Relaxed structures: Mo4S3SeTe4

Biaxial strain was applied to Mo4S3SeTe4 in the (0001) plane. Positive strain is tensile. The atoms and the rest of the lattice relaxed, so that the only stress is the imposed one.

Mo4S3SeTe4 (P3m1), -1.5% biaxial strain in the (0001) plane, relaxed in rev-vdW-DF2 (VASP):
{"group": "P3m1", "cell": {"a": 3.308, "c": 26.764}, "sites": [["Mo", "1b", "1/3", "2/3", 0.1234], ["Mo", "1b", "1/3", "2/3", 0.6279], ["Mo", "1c", "2/3", "1/3", 0.3708], ["Mo", "1c", "2/3", "1/3", 0.8756], ["S", "1b", "1/3", "2/3", 0.3144], ["S", "1b", "1/3", "2/3", 0.8187], ["S", "1b", "1/3", "2/3", 0.9324], ["Se", "1b", "1/3", "2/3", 0.434], ["Te", "1c", "2/3", "1/3", 0.052], ["Te", "1c", "2/3", "1/3", 0.1948], ["Te", "1c", "2/3", "1/3", 0.5567], ["Te", "1c", "2/3", "1/3", 0.6992]]}

Mo4S3SeTe4 (P3m1), +1.5% biaxial strain in the (0001) plane, relaxed in rev-vdW-DF2 (VASP):
{"group": "P3m1", "cell": {"a": 3.409, "c": 26.375}, "sites": [["Mo", "1b", "1/3", "2/3", 0.1233], ["Mo", "1b", "1/3", "2/3", 0.6279], ["Mo", "1c", "2/3", "1/3", 0.3709], ["Mo", "1c", "2/3", "1/3", 0.8755], ["S", "1b", "1/3", "2/3", 0.3148], ["S", "1b", "1/3", "2/3", 0.8189], ["S", "1b", "1/3", "2/3", 0.9321], ["Se", "1b", "1/3", "2/3", 0.4338], ["Te", "1c", "2/3", "1/3", 0.0525], ["Te", "1c", "2/3", "1/3", 0.1942], ["Te", "1c", "2/3", "1/3", 0.5573], ["Te", "1c", "2/3", "1/3", 0.6987]]}

Mo4S3SeTe4 (P3m1), +1.5% biaxial strain in the (0001) plane, relaxed in r2SCAN+rVV10 (VASP):
{"group": "P3m1", "cell": {"a": 3.415, "c": 26.611}, "sites": [["Mo", "1b", "1/3", "2/3", 0.1233], ["Mo", "1b", "1/3", "2/3", 0.628], ["Mo", "1c", "2/3", "1/3", 0.3709], ["Mo", "1c", "2/3", "1/3", 0.8756], ["S", "1b", "1/3", "2/3", 0.3156], ["S", "1b", "1/3", "2/3", 0.8199], ["S", "1b", "1/3", "2/3", 0.9314], ["Se", "1b", "1/3", "2/3", 0.4325], ["Te", "1c", "2/3", "1/3", 0.0539], ["Te", "1c", "2/3", "1/3", 0.1928], ["Te", "1c", "2/3", "1/3", 0.5586], ["Te", "1c", "2/3", "1/3", 0.6974]]}

Mo4S3SeTe4 (P3m1), +3% biaxial strain in the (0001) plane, relaxed in rev-vdW-DF2 (VASP):
{"group": "P3m1", "cell": {"a": 3.459, "c": 26.149}, "sites": [["Mo", "1b", "1/3", "2/3", 0.1236], ["Mo", "1b", "1/3", "2/3", 0.6278], ["Mo", "1c", "2/3", "1/3", 0.3705], ["Mo", "1c", "2/3", "1/3", 0.8758], ["S", "1b", "1/3", "2/3", 0.3145], ["S", "1b", "1/3", "2/3", 0.8192], ["S", "1b", "1/3", "2/3", 0.9324], ["Se", "1b", "1/3", "2/3", 0.4333], ["Te", "1c", "2/3", "1/3", 0.0531], ["Te", "1c", "2/3", "1/3", 0.1941], ["Te", "1c", "2/3", "1/3", 0.5574], ["Te", "1c", "2/3", "1/3", 0.6984]]}

Mo4S3SeTe4 (P3m1), +3% biaxial strain in the (0001) plane, relaxed in r2SCAN+rVV10 (VASP):
{"group": "P3m1", "cell": {"a": 3.465, "c": 26.398}, "sites": [["Mo", "1b", "1/3", "2/3", 0.1236], ["Mo", "1b", "1/3", "2/3", 0.6279], ["Mo", "1c", "2/3", "1/3", 0.3706], ["Mo", "1c", "2/3", "1/3", 0.8758], ["S", "1b", "1/3", "2/3", 0.3155], ["S", "1b", "1/3", "2/3", 0.82], ["S", "1b", "1/3", "2/3", 0.9315], ["Se", "1b", "1/3", "2/3", 0.4321], ["Te", "1c", "2/3", "1/3", 0.0544], ["Te", "1c", "2/3", "1/3", 0.1928], ["Te", "1c", "2/3", "1/3", 0.5587], ["Te", "1c", "2/3", "1/3", 0.6971]]}

Mo4S3SeTe4 (P3m1), +3% biaxial strain in the (0001) plane, other dimensions held, relaxed in rev-vdW-DF2 (VASP):
{"group": "P3m1", "cell": {"a": 3.459, "c": 26.577}, "sites": [["Mo", "1b", "1/3", "2/3", 0.1233], ["Mo", "1b", "1/3", "2/3", 0.6279], ["Mo", "1c", "2/3", "1/3", 0.3709], ["Mo", "1c", "2/3", "1/3", 0.8756], ["S", "1b", "1/3", "2/3", 0.3157], ["S", "1b", "1/3", "2/3", 0.8198], ["S", "1b", "1/3", "2/3", 0.9314], ["Se", "1b", "1/3", "2/3", 0.4328], ["Te", "1c", "2/3", "1/3", 0.0538], ["Te", "1c", "2/3", "1/3", 0.1929], ["Te", "1c", "2/3", "1/3", 0.5585], ["Te", "1c", "2/3", "1/3", 0.6975]]}

Mo4S3SeTe4 (P3m1), +3% biaxial strain in the (0001) plane, other dimensions held, relaxed in r2SCAN+rVV10 (VASP):
{"group": "P3m1", "cell": {"a": 3.465, "c": 26.835}, "sites": [["Mo", "1b", "1/3", "2/3", 0.1233], ["Mo", "1b", "1/3", "2/3", 0.6281], ["Mo", "1c", "2/3", "1/3", 0.3709], ["Mo", "1c", "2/3", "1/3", 0.8756], ["S", "1b", "1/3", "2/3", 0.3165], ["S", "1b", "1/3", "2/3", 0.8208], ["S", "1b", "1/3", "2/3", 0.9305], ["Se", "1b", "1/3", "2/3", 0.4315], ["Te", "1c", "2/3", "1/3", 0.0551], ["Te", "1c", "2/3", "1/3", 0.1915], ["Te", "1c", "2/3", "1/3", 0.56], ["Te", "1c", "2/3", "1/3", 0.6963]]}
